Computed properties of WCrS4 (P-6m2)

WCrS4 was modelled from WCrSe4 (P-6m2; itself made from WSe2 by substitution) by replacing Se by S.

Method
VASP relaxed the cell in rev-vdW-DF2, with PBE PAW potentials (S, Cr_pv, W_sv), a 500 eV cutoff, Gaussian smearing of 0.1 eV.

Computing times, on virtual CPUs of a shared server
Method | k-points | One run
rev-vdW-DF2 (VASP) | 14×14×3 | 3.9 min on 1 CPU
One run is the wall time to compute the 6-atom cell from scratch, at fixed geometry with those k-points, plus any analysis of its bands, orbitals and charges, which differs between methods.

The properties listed below are for a state with no moment on Cr. Spin-orbit coupling is left out of the properties listed below, though the crystal holds W. The formation energy's elemental references include the S8 molecule.

Properties
Method | Band gap (eV) | Formation energy (eV/atom) | Volume per atom (Å³)
rev-vdW-DF2 | 0.16 | −0.887 | 17.03

Structure
The crystal is hexagonal (P-6m2). Its primitive cell in POSCAR format:
WCrS4
1.0
3.1084 0 0
-1.5542 2.6919 0
0 0 12.2137
Cr S W
1 4 1
Direct
0.3333 0.6667 0
0.3333 0.6667 0.631
0.6667 0.3333 0.1186
0.3333 0.6667 0.369
0.6667 0.3333 0.8814
0.6667 0.3333 0.5

Cr has 6 S at 2.31 Å; W has 6 S at 2.40 Å.